Relaxed structures: Nb3MoRu5Co3

A uniaxial stress strained Nb3MoRu5Co3 along [001]. Positive strain is tensile. Indices refer to the conventional cell of the ordered crystal (Pmm2). The atoms and the rest of the lattice relaxed, so that the only stress is the imposed one.

Nb3MoRu5Co3 (Pmm2), relaxed in revTPSS (VASP):
{"group": "Pmm2", "cell": {"a": 3.724, "b": 3.814, "c": 11.665}, "sites": [["Co", "1c", 0.5, 0, 0.1634], ["Co", "1d", 0.5, 0.5, 0.0079], ["Co", "1d", 0.5, 0.5, 0.3208], ["Mo", "1b", 0, 0.5, 0.4916], ["Nb", "1a", 0, 0, 0.007], ["Nb", "1a", 0, 0, 0.3144], ["Nb", "1a", 0, 0, 0.6787], ["Ru", "1b", 0, 0.5, 0.1651], ["Ru", "1b", 0, 0.5, 0.8427], ["Ru", "1c", 0.5, 0, 0.4917], ["Ru", "1c", 0.5, 0, 0.8444], ["Ru", "1d", 0.5, 0.5, 0.6725]]}

Nb3MoRu5Co3 (Pmm2), relaxed in LDA (SIESTA):
{"group": "Pmm2", "cell": {"a": 3.695, "b": 3.78, "c": 11.529}, "sites": [["Co", "1c", 0.5, 0, 0.1637], ["Co", "1d", 0.5, 0.5, 0.0085], ["Co", "1d", 0.5, 0.5, 0.3206], ["Mo", "1b", 0, 0.5, 0.4908], ["Nb", "1a", 0, 0, 0.0074], ["Nb", "1a", 0, 0, 0.3141], ["Nb", "1a", 0, 0, 0.6786], ["Ru", "1b", 0, 0.5, 0.165], ["Ru", "1b", 0, 0.5, 0.8434], ["Ru", "1c", 0.5, 0, 0.4909], ["Ru", "1c", 0.5, 0, 0.845], ["Ru", "1d", 0.5, 0.5, 0.6718]]}

Nb3MoRu5Co3 (Pmm2), -1% uniaxial strain along [001], relaxed in PBE (VASP):
{"group": "Pmm2", "cell": {"a": 3.765, "b": 3.855, "c": 11.62}, "sites": [["Co", "1c", 0.5, 0, 0.1637], ["Co", "1d", 0.5, 0.5, 0.008], ["Co", "1d", 0.5, 0.5, 0.3213], ["Mo", "1b", 0, 0.5, 0.4917], ["Nb", "1a", 0, 0, 0.0066], ["Nb", "1a", 0, 0, 0.3139], ["Nb", "1a", 0, 0, 0.6794], ["Ru", "1b", 0, 0.5, 0.1653], ["Ru", "1b", 0, 0.5, 0.8426], ["Ru", "1c", 0.5, 0, 0.4913], ["Ru", "1c", 0.5, 0, 0.8444], ["Ru", "1d", 0.5, 0.5, 0.6718]]}

Nb3MoRu5Co3 (Pmm2), -1% uniaxial strain along [001], relaxed in revTPSS (VASP):
{"group": "Pmm2", "cell": {"a": 3.735, "b": 3.831, "c": 11.549}, "sites": [["Co", "1c", 0.5, 0, 0.1636], ["Co", "1d", 0.5, 0.5, 0.008], ["Co", "1d", 0.5, 0.5, 0.3208], ["Mo", "1b", 0, 0.5, 0.4915], ["Nb", "1a", 0, 0, 0.007], ["Nb", "1a", 0, 0, 0.3147], ["Nb", "1a", 0, 0, 0.6783], ["Ru", "1b", 0, 0.5, 0.1652], ["Ru", "1b", 0, 0.5, 0.8425], ["Ru", "1c", 0.5, 0, 0.4915], ["Ru", "1c", 0.5, 0, 0.8442], ["Ru", "1d", 0.5, 0.5, 0.6725]]}

Nb3MoRu5Co3 (Pmm2), -1% uniaxial strain along [001], relaxed in LDA (SIESTA):
{"group": "Pmm2", "cell": {"a": 3.707, "b": 3.797, "c": 11.415}, "sites": [["Co", "1c", 0.5, 0, 0.1639], ["Co", "1d", 0.5, 0.5, 0.0086], ["Co", "1d", 0.5, 0.5, 0.3207], ["Mo", "1b", 0, 0.5, 0.4908], ["Nb", "1a", 0, 0, 0.0075], ["Nb", "1a", 0, 0, 0.3145], ["Nb", "1a", 0, 0, 0.6781], ["Ru", "1b", 0, 0.5, 0.1652], ["Ru", "1b", 0, 0.5, 0.8433], ["Ru", "1c", 0.5, 0, 0.4908], ["Ru", "1c", 0.5, 0, 0.8448], ["Ru", "1d", 0.5, 0.5, 0.6718]]}

Nb3MoRu5Co3 (Pmm2), +1% uniaxial strain along [001], relaxed in PBE (VASP):
{"group": "Pmm2", "cell": {"a": 3.744, "b": 3.82, "c": 11.854}, "sites": [["Co", "1c", 0.5, 0, 0.1634], ["Co", "1d", 0.5, 0.5, 0.0078], ["Co", "1d", 0.5, 0.5, 0.3212], ["Mo", "1b", 0, 0.5, 0.4918], ["Nb", "1a", 0, 0, 0.0066], ["Nb", "1a", 0, 0, 0.3132], ["Nb", "1a", 0, 0, 0.6802], ["Ru", "1b", 0, 0.5, 0.165], ["Ru", "1b", 0, 0.5, 0.8428], ["Ru", "1c", 0.5, 0, 0.4915], ["Ru", "1c", 0.5, 0, 0.8448], ["Ru", "1d", 0.5, 0.5, 0.6719]]}

Nb3MoRu5Co3 (Pmm2), +1% uniaxial strain along [001], relaxed in revTPSS (VASP):
{"group": "Pmm2", "cell": {"a": 3.714, "b": 3.796, "c": 11.782}, "sites": [["Co", "1c", 0.5, 0, 0.1633], ["Co", "1d", 0.5, 0.5, 0.0077], ["Co", "1d", 0.5, 0.5, 0.3207], ["Mo", "1b", 0, 0.5, 0.4917], ["Nb", "1a", 0, 0, 0.0069], ["Nb", "1a", 0, 0, 0.3141], ["Nb", "1a", 0, 0, 0.679], ["Ru", "1b", 0, 0.5, 0.165], ["Ru", "1b", 0, 0.5, 0.8427], ["Ru", "1c", 0.5, 0, 0.4918], ["Ru", "1c", 0.5, 0, 0.8446], ["Ru", "1d", 0.5, 0.5, 0.6725]]}

Nb3MoRu5Co3 (Pmm2), +1% uniaxial strain along [001], relaxed in LDA (SIESTA):
{"group": "Pmm2", "cell": {"a": 3.683, "b": 3.763, "c": 11.645}, "sites": [["Co", "1c", 0.5, 0, 0.1635], ["Co", "1d", 0.5, 0.5, 0.0083], ["Co", "1d", 0.5, 0.5, 0.3206], ["Mo", "1b", 0, 0.5, 0.4909], ["Nb", "1a", 0, 0, 0.0074], ["Nb", "1a", 0, 0, 0.3137], ["Nb", "1a", 0, 0, 0.6791], ["Ru", "1b", 0, 0.5, 0.1649], ["Ru", "1b", 0, 0.5, 0.8435], ["Ru", "1c", 0.5, 0, 0.4911], ["Ru", "1c", 0.5, 0, 0.8451], ["Ru", "1d", 0.5, 0.5, 0.6719]]}

Nb3MoRu5Co3 (Pmm2), +2% uniaxial strain along [001], relaxed in PBE (VASP):
{"group": "Pmm2", "cell": {"a": 3.736, "b": 3.803, "c": 11.972}, "sites": [["Co", "1c", 0.5, 0, 0.1632], ["Co", "1d", 0.5, 0.5, 0.0076], ["Co", "1d", 0.5, 0.5, 0.3212], ["Mo", "1b", 0, 0.5, 0.492], ["Nb", "1a", 0, 0, 0.0065], ["Nb", "1a", 0, 0, 0.3128], ["Nb", "1a", 0, 0, 0.6805], ["Ru", "1b", 0, 0.5, 0.1648], ["Ru", "1b", 0, 0.5, 0.8428], ["Ru", "1c", 0.5, 0, 0.4917], ["Ru", "1c", 0.5, 0, 0.845], ["Ru", "1d", 0.5, 0.5, 0.6719]]}

Nb3MoRu5Co3 (Pmm2), +2% uniaxial strain along [001], relaxed in revTPSS (VASP):
{"group": "Pmm2", "cell": {"a": 3.706, "b": 3.779, "c": 11.898}, "sites": [["Co", "1c", 0.5, 0, 0.1631], ["Co", "1d", 0.5, 0.5, 0.0076], ["Co", "1d", 0.5, 0.5, 0.3207], ["Mo", "1b", 0, 0.5, 0.4918], ["Nb", "1a", 0, 0, 0.0068], ["Nb", "1a", 0, 0, 0.3138], ["Nb", "1a", 0, 0, 0.6794], ["Ru", "1b", 0, 0.5, 0.1649], ["Ru", "1b", 0, 0.5, 0.8428], ["Ru", "1c", 0.5, 0, 0.4919], ["Ru", "1c", 0.5, 0, 0.8447], ["Ru", "1d", 0.5, 0.5, 0.6725]]}

Nb3MoRu5Co3 (Pmm2), +2% uniaxial strain along [001], relaxed in LDA (SIESTA):
{"group": "Pmm2", "cell": {"a": 3.674, "b": 3.746, "c": 11.761}, "sites": [["Co", "1c", 0.5, 0, 0.1634], ["Co", "1d", 0.5, 0.5, 0.0081], ["Co", "1d", 0.5, 0.5, 0.3206], ["Mo", "1b", 0, 0.5, 0.491], ["Nb", "1a", 0, 0, 0.0073], ["Nb", "1a", 0, 0, 0.3134], ["Nb", "1a", 0, 0, 0.6795], ["Ru", "1b", 0, 0.5, 0.1648], ["Ru", "1b", 0, 0.5, 0.8436], ["Ru", "1c", 0.5, 0, 0.4912], ["Ru", "1c", 0.5, 0, 0.8453], ["Ru", "1d", 0.5, 0.5, 0.6719]]}

Nb3MoRu5Co3 (Pmm2), +2% uniaxial strain along [001], other dimensions held, relaxed in PBE (VASP):
{"group": "Pmm2", "cell": {"a": 3.754, "b": 3.838, "c": 11.972}, "sites": [["Co", "1c", 0.5, 0, 0.1632], ["Co", "1d", 0.5, 0.5, 0.0076], ["Co", "1d", 0.5, 0.5, 0.3213], ["Mo", "1b", 0, 0.5, 0.4921], ["Nb", "1a", 0, 0, 0.0063], ["Nb", "1a", 0, 0, 0.3126], ["Nb", "1a", 0, 0, 0.6809], ["Ru", "1b", 0, 0.5, 0.1649], ["Ru", "1b", 0, 0.5, 0.8427], ["Ru", "1c", 0.5, 0, 0.4917], ["Ru", "1c", 0.5, 0, 0.8448], ["Ru", "1d", 0.5, 0.5, 0.672]]}

Nb3MoRu5Co3 (Pmm2), +2% uniaxial strain along [001], other dimensions held, relaxed in revTPSS (VASP):
{"group": "Pmm2", "cell": {"a": 3.724, "b": 3.813, "c": 11.898}, "sites": [["Co", "1c", 0.5, 0, 0.1631], ["Co", "1d", 0.5, 0.5, 0.0075], ["Co", "1d", 0.5, 0.5, 0.3208], ["Mo", "1b", 0, 0.5, 0.4919], ["Nb", "1a", 0, 0, 0.0067], ["Nb", "1a", 0, 0, 0.3136], ["Nb", "1a", 0, 0, 0.6797], ["Ru", "1b", 0, 0.5, 0.1649], ["Ru", "1b", 0, 0.5, 0.8426], ["Ru", "1c", 0.5, 0, 0.4919], ["Ru", "1c", 0.5, 0, 0.8446], ["Ru", "1d", 0.5, 0.5, 0.6726]]}

Nb3MoRu5Co3 (Pmm2), +2% uniaxial strain along [001], other dimensions held, relaxed in LDA (SIESTA):
{"group": "Pmm2", "cell": {"a": 3.695, "b": 3.78, "c": 11.761}, "sites": [["Co", "1c", 0.5, 0, 0.1634], ["Co", "1d", 0.5, 0.5, 0.0081], ["Co", "1d", 0.5, 0.5, 0.3206], ["Mo", "1b", 0, 0.5, 0.4911], ["Nb", "1a", 0, 0, 0.0072], ["Nb", "1a", 0, 0, 0.3132], ["Nb", "1a", 0, 0, 0.6798], ["Ru", "1b", 0, 0.5, 0.1648], ["Ru", "1b", 0, 0.5, 0.8435], ["Ru", "1c", 0.5, 0, 0.4912], ["Ru", "1c", 0.5, 0, 0.8452], ["Ru", "1d", 0.5, 0.5, 0.672]]}
